Pb7Sn3 (C2/m)

Pb7Sn3 was derived from In7Sn3 (C2/m) by replacing In by Pb.

How was it computed?
PBEsol: plane-wave DFT, gave the structure
HSE06: hybrid DFT, relaxed for itself
SevenNet-0: machine-learned potential, relaxed for itself

Computing times, on virtual CPUs of a shared AMD EPYC server
Method | k-points | One run
PBEsol | 7×7×5 | 84 s on 1 CPU
r2SCAN | 7×7×5 | 47 s on 2 CPUs
HSE06 | 7×7×5 | 41 s on 16 CPUs
HSEsol | 7×7×5 | 54 s on 12 CPUs
SevenNet-0 | n/a | under 1 s on 1 CPU
One run is the wall time to compute the 10-atom cell from scratch, at fixed geometry with those k-points, plus any analysis of its bands, orbitals and charges, which differs between methods.

PBEsol: This metal's shear constants change too much with the k-mesh or smearing to give. HSE06 tends to make a metal's bands too wide and its moments too large, so a GGA is often nearer to measurement. The density of states is a broadened average over interpolated bands, and can be 20% or more from the value at the Fermi level itself.

Where are the atoms?
The crystal is monoclinic (C2/m). Its primitive cell in POSCAR format:
Pb7Sn3
1.0
8.6995 -2.4727 -0.3101
8.6995 2.4727 -0.3101
-1.1888 0 6.7871
Pb Sn
7 3
Direct
0 0 0
0.2003 0.2003 0.6032
0.7997 0.7997 0.3968
0.3996 0.3996 0.6994
0.6004 0.6004 0.3006
0.3985 0.3985 0.1993
0.6015 0.6015 0.8007
0 0 0.5
0.2011 0.2011 0.0962
0.7989 0.7989 0.9038

What does the calculation predict?
Property | PBEsol | HSE06 | SevenNet-0
Formation energy (eV/atom) | −0.006 | 0.055 | 0.015
Volume per atom (Å³) | 29.02 | 29.91 | 30.84
Bulk modulus (GPa) | 50 | n/a | n/a
Density of states at E_F (states/eV per atom) | 0.50 | 0.45 | n/a
Highest phonon at Γ (cm⁻¹) | 83 | n/a | 72

It has no band gap in PBEsol, and the states at the Fermi level are mainly Pb p and Sn p. It has none in HSE06 or HSEsol either.

What is known of its stability?
At 0 K, PBEsol finds no imaginary vibration at the zone centre, though SevenNet-0 finds almost no stiffness against one strain.